Relaxed structures: GaAl5N6

One point defect at a time was put into GaAl5N6: N vacancy (site 4 of 6); Al interstitial. The perfect cell has 24 atoms. Its lattice was held, and the atoms relaxed.

GaAl5N6 (Cm), relaxed in PBE (Quantum ESPRESSO):
{"group": "Cm", "cell": {"a": 16.341, "b": 3.146, "c": 5.066, "beta": 90.03}, "sites": [["Al", "2a", 0.0555, 0.5, 0.9991], ["Al", "2a", 0.1099, 0, 0.4997], ["Al", "2a", 0.2215, 0, 0.0001], ["Al", "2a", 0.3897, 0.5, 0.9996], ["Al", "2a", 0.4454, 0, 0.4998], ["Ga", "2a", 0.278, 0.5, 0.5013], ["N", "2a", 0.0556, 0.5, 0.3787], ["N", "2a", 0.1107, 0, 0.8786], ["N", "2a", 0.2191, 0, 0.3757], ["N", "2a", 0.278, 0.5, 0.8912], ["N", "2a", 0.392, 0.5, 0.3776], ["N", "2a", 0.4446, 0, 0.8786]]}

A neutral N vacancy (site 4 of 6) in GaAl5N6 (Cm), 24-atom cell, spin-polarized, relaxed in PBE (Quantum ESPRESSO):
23
Lattice="0.0013 -3.1456 5.0663 -0.0013 -3.1456 -5.0663 8.1705 1.5728 0.0021" pbc="T T T"
N 1.778 -3.135 -3.149
Ga 3.714 -3.04 -2.585
Al 0.898 -1.576 -2.525
Al 6.341 -1.581 -2.526
N 0.892 -4.717 -0.61
N 0.893 -1.571 -0.605
N 6.343 -1.573 -0.617
N 3.624 -3.138 -0.54
N 3.624 -0.005 -0.54
Al 4.521 -4.717 -0.066
Al 1.797 -3.147 0.005
Al 7.255 -3.143 0.005
Al 4.54 -1.572 0.022
Al 1.798 0.004 0.004
Al 7.256 -0.003 0.008
N 1.762 -3.152 1.917
N 7.242 -3.155 1.93
N 4.592 -1.575 1.92
N 7.258 0.002 1.931
Ga 3.701 -3.248 2.481
Al 0.92 -1.567 2.54
Al 6.361 -1.574 2.542
N 6.348 -1.573 4.482

A neutral Al interstitial in GaAl5N6 (Cm), 24-atom cell, relaxed in PBE (Quantum ESPRESSO):
25
Lattice="0.0013 -3.1456 5.0663 -0.0013 -3.1456 -5.0663 8.1705 1.5728 0.0021" pbc="T T T"
N 1.476 -3.25 -3.458
Ga 3.456 -3.201 -3.121
N 4.584 -1.636 -2.952
Al 0.801 -1.698 -2.727
Al 6.409 -1.702 -2.521
N 0.829 -4.84 -0.79
N 0.909 -1.705 -0.836
N 6.436 -1.697 -0.662
Al 1.706 -3.261 -0.209
Al 1.702 -0.143 -0.209
N 3.701 -0.048 -0.162
N 3.707 -3.367 -0.146
Al 4.638 -1.694 -0.143
Al 7.313 -0.133 -0.069
Al 7.273 -3.265 -0.038
Al 4.848 -4.868 0.255
N 1.587 -3.314 1.641
Al 3.513 -3.275 1.802
N 4.664 -1.731 1.764
N 7.203 -0.124 1.833
N 7.174 -3.274 1.855
Al 0.855 -1.713 2.362
Al 6.354 -1.694 2.466
Ga 3.206 -1.713 3.515
N 6.436 -1.704 4.396
